Relaxed structures: MgY2Pd3Al4

In MgY2Pd3Al4, one Pd atom in 12 (8-fold site) was replaced by Cu or Pt. All runs used one cell of 40 atoms, in which the atoms and the lattice relaxed.

MgY2Pd3Al4 (P-4m2), relaxed in r2SCAN:
{"group": "P-4m2", "cell": {"a": 4.112, "c": 11.274}, "sites": [["Al", "1c", 0.5, 0.5, 0.5], ["Al", "1d", 0, 0, 0.5], ["Al", "2g", 0, 0.5, 0.1507], ["Mg", "1a", 0, 0, 0], ["Pd", "1b", 0.5, 0.5, 0], ["Pd", "2g", 0, 0.5, 0.3698], ["Y", "2g", 0, 0.5, 0.7379]]}

MgY2Pd3Al4 (P-4m2), relaxed in PBEsol:
{"group": "P-4m2", "cell": {"a": 4.073, "c": 11.285}, "sites": [["Al", "1c", 0.5, 0.5, 0.5], ["Al", "1d", 0, 0, 0.5], ["Al", "2g", 0, 0.5, 0.1509], ["Mg", "1a", 0, 0, 0], ["Pd", "1b", 0.5, 0.5, 0], ["Pd", "2g", 0, 0.5, 0.3686], ["Y", "2g", 0, 0.5, 0.737]]}

MgY2Pd3Al4 (P-4m2), relaxed in HSE06:
{"group": "P-4m2", "cell": {"a": 4.108, "c": 11.322}, "sites": [["Al", "1c", 0.5, 0.5, 0.5], ["Al", "1d", 0, 0, 0.5], ["Al", "2g", 0, 0.5, 0.1518], ["Mg", "1a", 0, 0, 0], ["Pd", "1b", 0.5, 0.5, 0], ["Pd", "2g", 0, 0.5, 0.3702], ["Y", "2g", 0, 0.5, 0.7374]]}

MgY2Pd3Al4 (P-4m2), relaxed in HISS:
{"group": "P-4m2", "cell": {"a": 4.104, "c": 11.322}, "sites": [["Al", "1c", 0.5, 0.5, 0.5], ["Al", "1d", 0, 0, 0.5], ["Al", "2g", 0, 0.5, 0.1521], ["Mg", "1a", 0, 0, 0], ["Pd", "1b", 0.5, 0.5, 0], ["Pd", "2g", 0, 0.5, 0.3705], ["Y", "2g", 0, 0.5, 0.7373]]}

Cu substituting for Pd (8-fold site) in MgY2Pd3Al4 (P-4m2), 1 in 12, relaxed in r2SCAN:
{"group": "I-4m2", "cell": {"a": 8.24, "c": 22.465}, "sites": [["Al", "2c", 0, 0.5, 0.25], ["Al", "2d", 0, 0.5, 0.75], ["Al", "4e", 0, 0, 0.2502], ["Al", "8h", 0.2496, 0.2504, 0.25], ["Al", "8i", 0, 0.2511, 0.4248], ["Al", "8i", 0, 0.2543, 0.9246], ["Cu", "2a", 0, 0, 0], ["Mg", "8g", 0.2499, 0.2499, 0], ["Pd", "2b", 0, 0, 0.5], ["Pd", "4f", 0, 0.5, 0.0006], ["Pd", "8i", 0, 0.25, 0.8147], ["Pd", "8i", 0, 0.2506, 0.3151], ["Y", "8i", 0, 0.2482, 0.1303], ["Y", "8i", 0, 0.2486, 0.6312]]}

Cu substituting for Pd (8-fold site) in MgY2Pd3Al4 (P-4m2), 1 in 12, relaxed in PBEsol:
{"group": "I-4m2", "cell": {"a": 8.161, "c": 22.491}, "sites": [["Al", "2c", 0, 0.5, 0.25], ["Al", "2d", 0, 0.5, 0.75], ["Al", "4e", 0, 0, 0.2503], ["Al", "8h", 0.2496, 0.2504, 0.25], ["Al", "8i", 0, 0.2511, 0.4249], ["Al", "8i", 0, 0.2545, 0.9244], ["Cu", "2a", 0, 0, 0], ["Mg", "8g", 0.2497, 0.2497, 0], ["Pd", "2b", 0, 0, 0.5], ["Pd", "4f", 0, 0.5, 0.0006], ["Pd", "8i", 0, 0.2499, 0.8153], ["Pd", "8i", 0, 0.2507, 0.3158], ["Y", "8i", 0, 0.2484, 0.6316], ["Y", "8i", 0, 0.2484, 0.1308]]}

Cu substituting for Pd (8-fold site) in MgY2Pd3Al4 (P-4m2), 1 in 12, relaxed in HSE06:
{"group": "I-4m2", "cell": {"a": 8.235, "c": 22.579}, "sites": [["Al", "2c", 0, 0.5, 0.25], ["Al", "2d", 0, 0.5, 0.75], ["Al", "4e", 0, 0, 0.2496], ["Al", "8h", 0.2493, 0.2507, 0.75], ["Al", "8i", 0, 0.2524, 0.9244], ["Al", "8i", 0, 0.2586, 0.4236], ["Cu", "2b", 0, 0, 0.5], ["Mg", "8g", 0.2499, 0.2499, 0.5], ["Pd", "2a", 0, 0, 0], ["Pd", "4f", 0, 0.5, 0.5008], ["Pd", "8i", 0, 0.2503, 0.3142], ["Pd", "8i", 0, 0.2513, 0.815], ["Y", "8i", 0, 0.2464, 0.1317], ["Y", "8i", 0, 0.2467, 0.6307]]}

Pt substituting for Pd (8-fold site) in MgY2Pd3Al4 (P-4m2), 1 in 12, relaxed in r2SCAN:
{"group": "I-4m2", "cell": {"a": 8.233, "c": 22.449}, "sites": [["Al", "2c", 0, 0.5, 0.25], ["Al", "2d", 0, 0.5, 0.75], ["Al", "4e", 0, 0, 0.2496], ["Al", "8h", 0.2494, 0.2506, 0.75], ["Al", "8i", 0, 0.2451, 0.9257], ["Al", "8i", 0, 0.2491, 0.4244], ["Mg", "8g", 0.2494, 0.2494, 0.5], ["Pd", "2b", 0, 0, 0.5], ["Pd", "4f", 0, 0.5, 0.5001], ["Pd", "8i", 0, 0.2492, 0.3147], ["Pd", "8i", 0, 0.2498, 0.8157], ["Pt", "2a", 0, 0, 0], ["Y", "8i", 0, 0.2513, 0.131], ["Y", "8i", 0, 0.2523, 0.6305]]}

Pt substituting for Pd (8-fold site) in MgY2Pd3Al4 (P-4m2), 1 in 12, relaxed in PBEsol:
{"group": "I-4m2", "cell": {"a": 8.152, "c": 22.491}, "sites": [["Al", "2c", 0, 0.5, 0.25], ["Al", "2d", 0, 0.5, 0.75], ["Al", "4e", 0, 0, 0.2496], ["Al", "8h", 0.2495, 0.2505, 0.75], ["Al", "8i", 0, 0.2459, 0.9255], ["Al", "8i", 0, 0.2491, 0.4244], ["Mg", "8g", 0.2494, 0.2494, 0.5], ["Pd", "2b", 0, 0, 0.5], ["Pd", "4f", 0, 0.5, 0.5001], ["Pd", "8i", 0, 0.2492, 0.3154], ["Pd", "8i", 0, 0.2498, 0.8163], ["Pt", "2a", 0, 0, 0], ["Y", "8i", 0, 0.2511, 0.1313], ["Y", "8i", 0, 0.2521, 0.631]]}

Pt substituting for Pd (8-fold site) in MgY2Pd3Al4 (P-4m2), 1 in 12, relaxed in HSE06:
{"group": "I-4m2", "cell": {"a": 8.221, "c": 22.554}, "sites": [["Al", "2c", 0, 0.5, 0.25], ["Al", "2d", 0, 0.5, 0.75], ["Al", "4e", 0, 0, 0.2506], ["Al", "8h", 0.2492, 0.2508, 0.25], ["Al", "8i", 0, 0.2439, 0.4255], ["Al", "8i", 0, 0.2484, 0.9238], ["Mg", "8g", 0.249, 0.249, 0], ["Pd", "2a", 0, 0, 0], ["Pd", "4f", 0, 0.5, 0.0001], ["Pd", "8i", 0, 0.2488, 0.8144], ["Pd", "8i", 0, 0.2497, 0.3157], ["Pt", "2b", 0, 0, 0.5], ["Y", "8i", 0, 0.2518, 0.6311], ["Y", "8i", 0, 0.2533, 0.1307]]}

Pt substituting for Pd (8-fold site) in MgY2Pd3Al4 (P-4m2), 1 in 12, relaxed in HISS:
{"group": "I-4m2", "cell": {"a": 8.217, "c": 22.536}, "sites": [["Al", "2c", 0, 0.5, 0.25], ["Al", "2d", 0, 0.5, 0.75], ["Al", "4e", 0, 0, 0.2508], ["Al", "8h", 0.249, 0.251, 0.25], ["Al", "8i", 0, 0.2428, 0.4255], ["Al", "8i", 0, 0.248, 0.9235], ["Mg", "8g", 0.2488, 0.2488, 0], ["Pd", "2a", 0, 0, 0], ["Pd", "4f", 0, 0.5, 0], ["Pd", "8i", 0, 0.2485, 0.8141], ["Pd", "8i", 0, 0.2496, 0.3157], ["Pt", "2b", 0, 0, 0.5], ["Y", "8i", 0, 0.2521, 0.6311], ["Y", "8i", 0, 0.2539, 0.1307]]}
